Orthorhombic Fe2VAs3O12 from first principles

The starting structure is that of FeSbO4 (Cmm2), with the Fe on one of its sites replaced by V, and Sb replaced by As.

Method
VASP relaxed the atoms and the lattice in PBE+U, with PBE PAW potentials (O, V_pv, Fe_pv, As), a 520 eV cutoff, Gaussian smearing of 0.05 eV, U = 3.25 eV on V d, U = 5.3 eV on Fe d and 5×5×3 k-points along the computed cell's own vectors. r2SCAN was run once at that geometry, with no U, from the same starting spins. The spins are collinear and spin–orbit coupling is left out, so no moment has an orbital part. An atom's moment is the part within a sphere round it, so the atoms' moments needn't add up to the cell's. In a test, such moments on V to Ni lay typically 0.2 to 0.4 μB from measured ordered moments. In a test, a search of spin orders like the one below ended with antiparallel spins for three in four known antiferromagnets, and with parallel ones for seven in eight ferromagnets.

Computing times, on virtual CPUs of a shared Intel Xeon server
Method | k-points | Work | Runs | Total CPU time
PBE+U (VASP) | 5×5×3 | 1 cell of 18 atoms, relaxed | 7 | 51 min
r2SCAN (VASP) | 5×5×3 | 1 cell of 18 atoms, fixed geometry | 1 | 22 min
A total includes any relaxation, mostly from another method's geometry, and further runs for band edges, spin states, other properties or references, whose cells and meshes can differ.

The PBE+U formation energy is against the pure elements, each relaxed by the same method but with no U on V or Fe. It includes the fitted corrections of Wang et al. (2021) that the Materials Project uses: −0.687 eV for each O, −1.700 eV for each V and −2.256 eV for each Fe. In a test on known compounds, such values lay typically 0.05 eV per atom from measured enthalpies, and over 0.18 in one case of ten. It doesn't show whether the crystal is stable against other compounds.

Structure
The crystal is orthorhombic (Cmm2). Its 18-atom cell in extended XYZ format, in Å:
18
Lattice="3.19 -3.233 0 3.19 3.233 0 0 0 8.9154" pbc="T T T"
O 3.19 -2.038 7.377
O 3.19 2.038 7.377
O 1.991 0 3.113
O 4.389 0 3.113
O 3.19 1.999 1.381
O 3.19 -1.999 1.381
O 4.448 0 5.885
O 1.931 0 5.885
O 3.19 -1.96 4.576
O 3.19 1.96 4.576
O 1.83 0 8.887
O 4.55 0 8.887
V 3.19 0 7.445
Fe 0 0 2.943
Fe 3.19 0 1.454
As 3.19 0 4.455
As 0 0 0.03
As 0 0 5.932

Spin moments in μB, in the same order of atoms:
PBE+U: −0.02 −0.02 0.01 0.01 0.02 0.02 0.00 0.00 0.06 0.06 −0.07 −0.07 1.80 4.29 −4.29 0.02 0.00 0.02
r2SCAN: −0.02 −0.02 0.02 0.02 0.03 0.03 0.00 0.00 0.07 0.07 −0.08 −0.08 1.65 4.11 −4.06 0.03 0.01 0.02

Results
Property | Method and value
Net spin moment of the 18-atom cell | PBE+U gives 2.00 μB, r2SCAN gives 1.97 μB
Formation energy | PBE+U gives −1.773 eV/atom
Volume | PBE+U gives 10.22 Å³ per atom

In PBE+U the state given has antiparallel spins that don't cancel, and a gap at the computed k-points. Its spins started with sizes of 3 μB on V and 5 μB on Fe. The crystal was first relaxed from a start with parallel spins, and two other patterns of signs were then tried at that geometry. The lower lay 64 meV per atom of Fe or V below the first state, so it was relaxed in its turn and is the one given. The first had parallel spins, with a net moment of 12.00 μB for this cell. An order that wasn't tried may lie lower. The relaxation kept the symmetry of the atoms and their starting spins. Any distortions of under 0.02 Å were then averaged out.